Relaxed structures: SrPbBr4

In SrPbBr4, a fraction x of the Sr atoms was replaced by Ba. Every composition used one cell of 12 atoms with 2 of these sites, and the atoms and the lattice relaxed.

SrPbBr4 (C2/m), relaxed in r2SCAN+rVV10 (our DFT code):
{"group": "C2/m", "cell": {"a": 14.604, "b": 4.474, "c": 7.766, "beta": 122.04}, "sites": [["Br", "4i", 0.129, 0.5, 0.2967], ["Br", "4i", 0.1306, 0, 0.7968], ["Pb", "2d", 0, 0.5, 0.5], ["Sr", "2a", 0, 0, 0]]}

SrPbBr4 (C2/m), relaxed in rVV10 (our DFT code):
{"group": "C2/m", "cell": {"a": 14.493, "b": 4.508, "c": 7.823, "beta": 122.59}, "sites": [["Br", "4i", 0.1329, 0.5, 0.2989], ["Br", "4i", 0.1351, 0, 0.8029], ["Pb", "2d", 0, 0.5, 0.5], ["Sr", "2a", 0, 0, 0]]}

SrPbBr4 (C2/m), relaxed in vdW-DF2 (VASP):
{"group": "C2/m", "cell": {"a": 14.96, "b": 4.622, "c": 8.012, "beta": 122.35}, "sites": [["Br", "4i", 0.1294, 0.5, 0.2943], ["Br", "4i", 0.1316, 0, 0.8006], ["Pb", "2d", 0, 0.5, 0.5], ["Sr", "2a", 0, 0, 0]]}

SrPbBr4 (started in C2/m), relaxed in LDA (VASP):
{"group": "P-1", "cell": {"a": 4.388, "b": 7.417, "c": 7.432, "alpha": 61.87, "beta": 72.83, "gamma": 72.8}, "sites": [["Br", "2i", 0.134, 0.5323, 0.1996], ["Br", "2i", 0.3681, 0.9642, 0.2998], ["Pb", "1h", 0.5, 0.5, 0.5], ["Sr", "1a", 0, 0, 0]]}

SrPbBr4 (C2/m), relaxed in r2SCAN+rVV10+SOC (our DFT code):
{"group": "C2/m", "cell": {"a": 14.607, "b": 4.468, "c": 7.754, "beta": 121.98}, "sites": [["Br", "4i", 0.1292, 0.5, 0.2971], ["Br", "4i", 0.131, 0, 0.797], ["Pb", "2d", 0, 0.5, 0.5], ["Sr", "2a", 0, 0, 0]]}

BaSrPb2Br8 (P-1), relaxed in rVV10 (our DFT code):
{"group": "P-1", "cell": {"a": 7.579, "b": 7.596, "c": 9.213, "alpha": 107.71, "beta": 107.44, "gamma": 105.28}, "sites": [["Ba", "1a", 0, 0, 0], ["Br", "2i", 0.0362, 0.3115, 0.8272], ["Br", "2i", 0.0419, 0.3065, 0.3478], ["Br", "2i", 0.4682, 0.2, 0.6668], ["Br", "2i", 0.4832, 0.2127, 0.1737], ["Pb", "1b", 0, 0, 0.5], ["Pb", "1e", 0.5, 0.5, 0], ["Sr", "1h", 0.5, 0.5, 0.5]]}

BaSrPb2Br8 (P-1), relaxed in vdW-DF2 (VASP):
{"group": "P-1", "cell": {"a": 7.821, "b": 7.847, "c": 9.43, "alpha": 107.57, "beta": 107.21, "gamma": 106.04}, "sites": [["Ba", "1a", 0, 0, 0], ["Br", "2i", 0.0391, 0.3075, 0.8279], ["Br", "2i", 0.0456, 0.3039, 0.3473], ["Br", "2i", 0.4658, 0.2041, 0.6661], ["Br", "2i", 0.4791, 0.2155, 0.1743], ["Pb", "1b", 0, 0, 0.5], ["Pb", "1e", 0.5, 0.5, 0], ["Sr", "1h", 0.5, 0.5, 0.5]]}

BaSrPb2Br8 (P-1), relaxed in LDA (VASP):
{"group": "P-1", "cell": {"a": 7.424, "b": 7.426, "c": 8.982, "alpha": 107.62, "beta": 107.56, "gamma": 105.54}, "sites": [["Ba", "1a", 0, 0, 0], ["Br", "2i", 0.0418, 0.3093, 0.827], ["Br", "2i", 0.0434, 0.3065, 0.3484], ["Br", "2i", 0.4667, 0.2021, 0.6675], ["Br", "2i", 0.484, 0.2121, 0.1736], ["Pb", "1e", 0.5, 0.5, 0], ["Pb", "1h", 0.5, 0.5, 0.5], ["Sr", "1b", 0, 0, 0.5]]}

BaSrPb2Br8 (P-1), relaxed in r2SCAN+rVV10+SOC (our DFT code):
{"group": "P-1", "cell": {"a": 7.633, "b": 7.649, "c": 9.134, "alpha": 107.43, "beta": 107.18, "gamma": 106.62}, "sites": [["Ba", "1a", 0, 0, 0], ["Br", "2i", 0.0418, 0.308, 0.8261], ["Br", "2i", 0.0445, 0.3023, 0.349], ["Br", "2i", 0.4628, 0.2036, 0.6676], ["Br", "2i", 0.4803, 0.2178, 0.1729], ["Pb", "1b", 0, 0, 0.5], ["Pb", "1e", 0.5, 0.5, 0], ["Sr", "1h", 0.5, 0.5, 0.5]]}

BaPbBr4 (P-1), relaxed in r2SCAN+rVV10 (our DFT code):
{"group": "P-1", "cell": {"a": 4.674, "b": 7.63, "c": 7.637, "alpha": 64.16, "beta": 72.19, "gamma": 72.17}, "sites": [["Ba", "1a", 0, 0, 0], ["Br", "2i", 0.1316, 0.217, 0.5198], ["Br", "2i", 0.3692, 0.3147, 0.947], ["Pb", "1h", 0.5, 0.5, 0.5]]}

BaPbBr4 (started in P-1), relaxed in rVV10 (our DFT code):
{"group": "C2/m", "cell": {"a": 14.376, "b": 4.716, "c": 8.155, "beta": 124.42}, "sites": [["Ba", "2a", 0, 0, 0], ["Br", "4i", 0.1347, 0.5, 0.9528], ["Br", "4i", 0.1368, 0, 0.4838], ["Pb", "2d", 0, 0.5, 0.5]]}

BaPbBr4 (P-1), relaxed in vdW-DF2 (VASP):
{"group": "P-1", "cell": {"a": 4.828, "b": 7.817, "c": 7.847, "alpha": 64.25, "beta": 72.09, "gamma": 72.02}, "sites": [["Ba", "1a", 0, 0, 0], ["Br", "2i", 0.1334, 0.2121, 0.521], ["Br", "2i", 0.3684, 0.3125, 0.9508], ["Pb", "1h", 0.5, 0.5, 0.5]]}

BaPbBr4 (started in P-1), relaxed in r2SCAN+rVV10+SOC (our DFT code):
{"group": "C2/m", "cell": {"a": 14.524, "b": 4.67, "c": 8.094, "beta": 123.78}, "sites": [["Ba", "2a", 0, 0, 0], ["Br", "4i", 0.131, 0.5, 0.947], ["Br", "4i", 0.1319, 0, 0.4807], ["Pb", "2d", 0, 0.5, 0.5]]}
